ScB5P6 (Amm2)

This crystal was modelled from AlB5N6 (Amm2; itself made from BN by substitution) by replacing N by P, then replacing Al by Sc.

Method
PBE+D3(BJ): plane-wave DFT, gave the structure
r2SCAN+rVV10: meta-GGA DFT, relaxed for itself

Computing times, on virtual CPUs of a shared Intel Xeon (Granite Rapids) server
Method | k-points | One run
PBE+D3(BJ) | 10×10×5 | 2.4 min on 1 CPU
r2SCAN+rVV10 | 10×10×5 | 1.7 min on 1 CPU
One run is the wall time to compute the 12-atom cell from scratch, at fixed geometry with those k-points, plus any analysis of its bands, orbitals and charges, which differs between methods.

A machine-learned potential finds that this structure, once disturbed, distorts and gains at least 340 meV per atom. The density of states is a broadened average over interpolated bands, and can be 20% or more from the value at the Fermi level itself. The formation energy's elemental references include orthorhombic P.

Structure
data_ScB5P6
_symmetry_space_group_name_H-M 'Amm2'
_symmetry_Int_Tables_number 38
_cell_length_a 6.251
_cell_length_b 3.246
_cell_length_c 18.366
_cell_angle_alpha 90
_cell_angle_beta 90
_cell_angle_gamma 90
loop_
_atom_site_label
_atom_site_fract_x
_atom_site_fract_y
_atom_site_fract_z
B1 0.5 0 0.0123
B2 0 0 0.0021
B3 0.5 0 0.6524
B4 0 0 0.6667
B5 0 0 0.3321
P1 0 0 0.5576
P2 0.5 0 0.1088
P3 0 0 0.2233
P4 0.5 0 0.7492
P5 0 0 0.8894
P6 0.5 0 0.467
Sc1 0.5 0 0.3391

Stability
In PBE+D3(BJ) it is unstable against its elements.

Properties
Method | Formation energy (eV/atom) | Volume per atom (Å³) | Density of states within 0.4 eV of E_F (states/eV per atom)
PBE+D3(BJ) | 0.185 | 15.53 | 0.23
r2SCAN+rVV10 | 0.120 | 16.89 | 0.14

It has no band gap in PBE+D3(BJ), and the states at the Fermi level are mainly P p, B p and Sc d. The tight-binding model GFN1-xTB disagrees on the density of states within 0.4 eV of E_F, giving 0.64 states/eV per atom.